Computed properties of AgNaIn2Te4 (I-42m)

This crystal was modelled from AgCuIn2Te4 (I-42m) by replacing Cu by Na.

Method
Structure relaxed by r2SCAN in the program VASP. Also run on that structure: the hybrid HSE06 (VASP). Relaxed separately: PBEsol (VASP).

Computing times, on virtual CPUs of a shared Intel Xeon server
Method | k-points | One run
r2SCAN (VASP) | 6×6×6 | not given
PBEsol (VASP) | 6×6×6 | not given
MS2 (GPAW) | 6×6×6 | 4.6 min on 6 CPUs
TASK (GPAW) | 6×6×6 | 4.8 min on 4 CPUs
M06-HF (VASP) | 3×3×3 | not given
HSE06 (VASP) | 3×3×3 | not given
One run is the wall time to compute the 8-atom cell from scratch, at fixed geometry with those k-points, plus any analysis of its bands, orbitals and charges, which differs between methods.

Spin-orbit coupling is left out of the properties listed below, though the crystal holds Te. Optical values are for the mean permittivity over polarisations, from direct transitions, broadened by 0.1 eV or more, and lack excitons, local fields and phonons. They have a k-mesh of their own (10×10×10), which can leave them a few per cent off. For HSE06 they come from the transitions of r2SCAN, all moved by the difference between the direct gaps, which can jump by a few tenths of an eV where that gap changes its k-point or its bands. The onset of absorption is not the band gap. In tests on known crystals, it was typically 23% too low in PBEsol and 8% too low in r2SCAN, but 9% too high with the hybrid HSE06. In tests on transparent crystals, the index at 589 nm was typically 11% too high in PBEsol and 6% too high in r2SCAN, and 3 or 4% off with the hybrid HSE06.

Structure
Tetragonal, I-42m (No. 121), with a = 6.425 Å, c = 13.924 Å
Na 2b (0, 0, 1/2)
Ag 2a (0, 0, 0)
In 4d (0, 1/2, 1/4)
Te 8i (0.238, 0.238, 0.1294)

Na has 4 Te at 2.98 Å; In has 4 Te at 2.83 Å; Ag has 4 Te at 2.82 Å.

Properties
Band gap (eV): r2SCAN gives 0.64, HSE06 gives 1.05, PBEsol gives 0.23
Formation energy (eV/atom): r2SCAN gives −0.535, PBEsol gives −0.339
Volume per atom (Å³): r2SCAN gives 35.93, PBEsol gives 35.11
Onset of strong absorption (10 per μm), in eV: r2SCAN gives 1.90, HSE06 gives 2.14, PBEsol gives 1.49
Reflectance at 589 nm (%): r2SCAN gives 25.9, HSE06 gives 25.7, PBEsol gives 29.5
Refractive index at 589 nm: r2SCAN gives 2.95, HSE06 gives 2.98, PBEsol gives 3.17

In r2SCAN the gap is direct; the valence edge is mainly Te p; the conduction edge is mainly In s, Te s and Te p. M06-HF typically makes a semiconductor's gap 4.5 eV too wide. The hybrid M06-HF in the program VASP disagrees on the band gap, giving 5.80 eV.

Stability
At 0 K, the machine-learned potential PET-OMat-S+D3(BJ) finds no imaginary vibration in a supercell of 64 atoms.